Mg2CdHg4Se7 (R3m)

Mg2CdHg4Se7 was modelled from Mg2CdHg4Te7 (R3m; itself made from HgTe by substitution) by replacing Te by Se.

How was it computed?
r2SCAN: meta-GGA DFT (our DFT code), gave the structure
HSE06: hybrid DFT (VASP), at the r2SCAN geometry
PBEsol: plane-wave DFT (our DFT code), relaxed for itself

Computing times, on virtual CPUs of a shared AMD EPYC server
Method | k-points | One run
r2SCAN (our DFT code) | 7×7×7 | 3.5 min on 2 CPUs
r2SCAN (VASP) | 7×7×7 | not given
PBEsol (our DFT code) | 7×7×7 | 2.4 min on 2 CPUs
r2SCAN+SOC (our DFT code) | 7×7×7 | 2.2 min on 8 CPUs
mTASK (VASP) | 7×7×7 | not given
HSE12s (VASP) | 4×4×4 | not given
HSE06 (VASP) | 4×4×4 | not given
One run is the wall time to compute the 14-atom cell from scratch, at fixed geometry with those k-points, plus any analysis of its bands, orbitals and charges, which differs between methods.

Spin-orbit coupling is left out of the properties listed below, though the crystal holds Hg.

Where are the atoms?
The crystal is trigonal (R3m). Its primitive cell in POSCAR format:
Mg2CdHg4Se7
1.0
-4.3281 0 0
2.164 -3.7482 0
2.164 1.2494 24.596
Mg Cd Se Hg
2 1 7 4
Direct
0.0019 0.001 0.0029
0.2859 0.143 0.4289
0.4277 0.7139 0.1416
0.932 0.966 0.8979
0.5012 0.2506 0.7519
0.0704 0.5352 0.6056
0.6388 0.8194 0.4582
0.2159 0.108 0.3239
0.7851 0.3925 0.1776
0.3554 0.6777 0.0331
0.5736 0.2868 0.8603
0.1429 0.5714 0.7143
0.7116 0.8558 0.5674
0.8575 0.4288 0.2863

What is known of its stability?
At 0 K, r2SCAN finds no imaginary vibration at the zone centre.

What does the calculation predict?
Property | r2SCAN | HSE06 | PBEsol
Band gap (eV) | 0.12 | 0.58 | 0.00
Formation energy (eV/atom) | −0.665 | n/a | −0.540
Volume per atom (Å³) | 28.50 | n/a | 27.97
Bulk modulus (GPa) | n/a | n/a | 50
Shear modulus (GPa) | n/a | n/a | 14

The r2SCAN gap is so narrow that the bands may be crossed or inverted.